Relaxed structures: Ba2TiPbO6

In Ba2TiPbO6, every Ti atom was replaced by Zr, Sn or Hf. Each began in the structure of Ba2TiPbO6, and the atoms and the lattice relaxed within its symmetry.

Ba2TiPbO6 (P4/mmm), unstable to distortion according to a learned potential, relaxed in PBEsol (Quantum ESPRESSO):
{"group": "P4/mmm", "cell": {"a": 5.814, "c": 4.158}, "sites": [["Ba", "2e", 0, 0.5, 0.5], ["O", "1b", 0, 0, 0.5], ["O", "1d", 0.5, 0.5, 0.5], ["O", "4j", 0.2635, 0.2635, 0], ["Pb", "1a", 0, 0, 0], ["Ti", "1c", 0.5, 0.5, 0]]}

Ba2SnPbO6 (P4/mmm), unstable to distortion according to a learned potential, relaxed in PBEsol (Quantum ESPRESSO):
{"group": "P4/mmm", "cell": {"a": 5.957, "c": 4.212}, "sites": [["Ba", "2e", 0, 0.5, 0.5], ["O", "1b", 0, 0, 0.5], ["O", "1d", 0.5, 0.5, 0.5], ["O", "4j", 0.2562, 0.2562, 0], ["Pb", "1a", 0, 0, 0], ["Sn", "1c", 0.5, 0.5, 0]]}

Ba2HfPbO6 (P4/mmm), relaxed in PBEsol (Quantum ESPRESSO):
{"group": "P4/mmm", "cell": {"a": 5.95, "c": 4.222}, "sites": [["Ba", "2e", 0, 0.5, 0.5], ["Hf", "1c", 0.5, 0.5, 0], ["O", "1b", 0, 0, 0.5], ["O", "1d", 0.5, 0.5, 0.5], ["O", "4j", 0.2566, 0.2566, 0], ["Pb", "1a", 0, 0, 0]]}

Ba2ZrPbO6 (P4/mmm), held on the lattice of Ba2TiPbO6, relaxed in PBEsol (Quantum ESPRESSO):
{"group": "P4/mmm", "cell": {"a": 5.814, "c": 4.157}, "sites": [["Ba", "2e", 0, 0.5, 0.5], ["O", "1b", 0, 0, 0.5], ["O", "1d", 0.5, 0.5, 0.5], ["O", "4j", 0.2546, 0.2546, 0], ["Pb", "1a", 0, 0, 0], ["Zr", "1c", 0.5, 0.5, 0]]}
